Computed properties of TiNb2Mo3Co7 (R3m)

This crystal was built from TaNb2Mo3Co7 (R3m; itself made from Mo6Co7 by substitution) by replacing Ta by W, then replacing W by Ti.

The geometry is from PBEsol (VASP, 450 eV cutoff) under symmetry constraints. Values from the machine-learned potential MACE-MPA-0, r2SCAN (our DFT code) and PBE (our DFT code) follow a separate relaxation.

Computing times, on virtual CPUs of a shared Intel Xeon (Granite Rapids) server
Method | k-points | One run
PBEsol (VASP) | 8×8×8 | not given
PBE (our DFT code) | 8×8×8 | 2 min on 12 CPUs
r2SCAN (our DFT code) | 8×8×8 | 2 min on 12 CPUs
MACE-MPA-0 | n/a | under 1 s on 1 CPU
One run is the wall time to compute the 13-atom cell from scratch, at fixed geometry with those k-points, plus any analysis of its bands, orbitals and charges, which differs between methods.

The density of states is a broadened average over interpolated bands, and can be 20% or more from the value at the Fermi level itself. The spins were started parallel, and another order may lie lower.

data_TiNb2Mo3Co7
_symmetry_space_group_name_H-M 'R3m'
_symmetry_Int_Tables_number 160
_cell_length_a 4.735
_cell_length_b 4.735
_cell_length_c 25.244
_cell_angle_alpha 90
_cell_angle_beta 90
_cell_angle_gamma 120
loop_
_atom_site_label
_atom_site_fract_x
_atom_site_fract_y
_atom_site_fract_z
Co1 0.3337 0.1669 0.0754
Co2 0.3328 0.1664 0.258
Co3 0 0 0.0003
Nb1 0 0 0.1659
Nb2 0 0 0.8354
Mo1 0 0 0.5489
Mo2 0 0 0.4501
Mo3 0 0 0.6535
Ti1 0 0 0.3456

At 0 K, MACE-MPA-0 finds no imaginary vibration in a supercell of 52 atoms.

Property | Method and value
Formation energy (eV/atom) | PBEsol gives −0.171, MACE-MPA-0 gives −0.135
Spin moment per atom (μB) | PBEsol gives 0.05, r2SCAN gives 0.90, PBE gives 0.13
Volume per atom (Å³) | PBEsol gives 12.57, MACE-MPA-0 gives 13.10
Bulk modulus (GPa) | MACE-MPA-0 gives 188
Density of states within 0.4 eV of E_F (states/eV per atom) | PBEsol gives 1.27, r2SCAN gives 1.02, PBE gives 1.30

It has no band gap in PBEsol.